Relaxed structures: HfNb2VC4

Biaxial strain was applied to HfNb2VC4 in the (0001) plane. Positive strain is tensile. The atoms and the rest of the lattice relaxed, so that the only stress is the imposed one.

HfNb2VC4 (R3m), relaxed in rev-vdW-DF2 (CP2K):
{"group": "R3m", "cell": {"a": 3.15, "c": 30.678}, "sites": [["C", "3a", 0, 0, 0.1215], ["C", "3a", 0, 0, 0.3801], ["C", "3a", 0, 0, 0.6249], ["C", "3a", 0, 0, 0.8731], ["Hf", "3a", 0, 0, 0.0031], ["Nb", "3a", 0, 0, 0.2488], ["Nb", "3a", 0, 0, 0.4969], ["V", "3a", 0, 0, 0.7516]]}

HfNb2VC4 (R3m), -1% biaxial strain in the (0001) plane, relaxed in PBE (VASP):
{"group": "R3m", "cell": {"a": 3.12, "c": 30.91}, "sites": [["C", "3a", 0, 0, 0.1219], ["C", "3a", 0, 0, 0.3804], ["C", "3a", 0, 0, 0.6244], ["C", "3a", 0, 0, 0.873], ["Hf", "3a", 0, 0, 0.0029], ["Nb", "3a", 0, 0, 0.2487], ["Nb", "3a", 0, 0, 0.4971], ["V", "3a", 0, 0, 0.7516]]}

HfNb2VC4 (R3m), -1% biaxial strain in the (0001) plane, relaxed in rev-vdW-DF2 (CP2K):
{"group": "R3m", "cell": {"a": 3.118, "c": 30.886}, "sites": [["C", "3a", 0, 0, 0.1269], ["C", "3a", 0, 0, 0.375], ["C", "3a", 0, 0, 0.6198], ["C", "3a", 0, 0, 0.8786], ["Hf", "3a", 0, 0, 0.997], ["Nb", "3a", 0, 0, 0.503], ["Nb", "3a", 0, 0, 0.7511], ["V", "3a", 0, 0, 0.2485]]}

HfNb2VC4 (R3m), -0.5% biaxial strain in the (0001) plane, relaxed in PBE (VASP):
{"group": "R3m", "cell": {"a": 3.135, "c": 30.808}, "sites": [["C", "3a", 0, 0, 0.127], ["C", "3a", 0, 0, 0.3757], ["C", "3a", 0, 0, 0.6196], ["C", "3a", 0, 0, 0.8781], ["Hf", "3a", 0, 0, 0.9971], ["Nb", "3a", 0, 0, 0.5029], ["Nb", "3a", 0, 0, 0.7514], ["V", "3a", 0, 0, 0.2483]]}

HfNb2VC4 (R3m), -0.5% biaxial strain in the (0001) plane, relaxed in rev-vdW-DF2 (CP2K):
{"group": "R3m", "cell": {"a": 3.134, "c": 30.782}, "sites": [["C", "3a", 0, 0, 0.1214], ["C", "3a", 0, 0, 0.3802], ["C", "3a", 0, 0, 0.6249], ["C", "3a", 0, 0, 0.8731], ["Hf", "3a", 0, 0, 0.0031], ["Nb", "3a", 0, 0, 0.2489], ["Nb", "3a", 0, 0, 0.4969], ["V", "3a", 0, 0, 0.7515]]}

HfNb2VC4 (R3m), +0.5% biaxial strain in the (0001) plane, relaxed in PBE (VASP):
{"group": "R3m", "cell": {"a": 3.167, "c": 30.606}, "sites": [["C", "3a", 0, 0, 0.122], ["C", "3a", 0, 0, 0.3803], ["C", "3a", 0, 0, 0.6243], ["C", "3a", 0, 0, 0.8731], ["Hf", "3a", 0, 0, 0.003], ["Nb", "3a", 0, 0, 0.2486], ["Nb", "3a", 0, 0, 0.497], ["V", "3a", 0, 0, 0.7517]]}

HfNb2VC4 (R3m), +0.5% biaxial strain in the (0001) plane, relaxed in rev-vdW-DF2 (CP2K):
{"group": "R3m", "cell": {"a": 3.166, "c": 30.574}, "sites": [["C", "3a", 0, 0, 0.1269], ["C", "3a", 0, 0, 0.3752], ["C", "3a", 0, 0, 0.6199], ["C", "3a", 0, 0, 0.8785], ["Hf", "3a", 0, 0, 0.9969], ["Nb", "3a", 0, 0, 0.5031], ["Nb", "3a", 0, 0, 0.7512], ["V", "3a", 0, 0, 0.2484]]}

HfNb2VC4 (R3m), +1% biaxial strain in the (0001) plane, relaxed in PBE (VASP):
{"group": "R3m", "cell": {"a": 3.183, "c": 30.504}, "sites": [["C", "3a", 0, 0, 0.1269], ["C", "3a", 0, 0, 0.3758], ["C", "3a", 0, 0, 0.6197], ["C", "3a", 0, 0, 0.878], ["Hf", "3a", 0, 0, 0.9969], ["Nb", "3a", 0, 0, 0.503], ["Nb", "3a", 0, 0, 0.7514], ["V", "3a", 0, 0, 0.2482]]}

HfNb2VC4 (R3m), +1% biaxial strain in the (0001) plane, relaxed in rev-vdW-DF2 (CP2K):
{"group": "R3m", "cell": {"a": 3.181, "c": 30.47}, "sites": [["C", "3a", 0, 0, 0.1268], ["C", "3a", 0, 0, 0.3752], ["C", "3a", 0, 0, 0.6199], ["C", "3a", 0, 0, 0.8785], ["Hf", "3a", 0, 0, 0.9968], ["Nb", "3a", 0, 0, 0.5031], ["Nb", "3a", 0, 0, 0.7512], ["V", "3a", 0, 0, 0.2484]]}

HfNb2VC4 (R3m), +1% biaxial strain in the (0001) plane, other dimensions held, relaxed in PBE (VASP):
{"group": "R3m", "cell": {"a": 3.183, "c": 30.707}, "sites": [["C", "3a", 0, 0, 0.1269], ["C", "3a", 0, 0, 0.3758], ["C", "3a", 0, 0, 0.6198], ["C", "3a", 0, 0, 0.8779], ["Hf", "3a", 0, 0, 0.997], ["Nb", "3a", 0, 0, 0.503], ["Nb", "3a", 0, 0, 0.7514], ["V", "3a", 0, 0, 0.2483]]}

HfNb2VC4 (R3m), +1% biaxial strain in the (0001) plane, other dimensions held, relaxed in rev-vdW-DF2 (CP2K):
{"group": "R3m", "cell": {"a": 3.181, "c": 30.677}, "sites": [["C", "3a", 0, 0, 0.1269], ["C", "3a", 0, 0, 0.3752], ["C", "3a", 0, 0, 0.62], ["C", "3a", 0, 0, 0.8784], ["Hf", "3a", 0, 0, 0.9969], ["Nb", "3a", 0, 0, 0.5031], ["Nb", "3a", 0, 0, 0.7512], ["V", "3a", 0, 0, 0.2484]]}
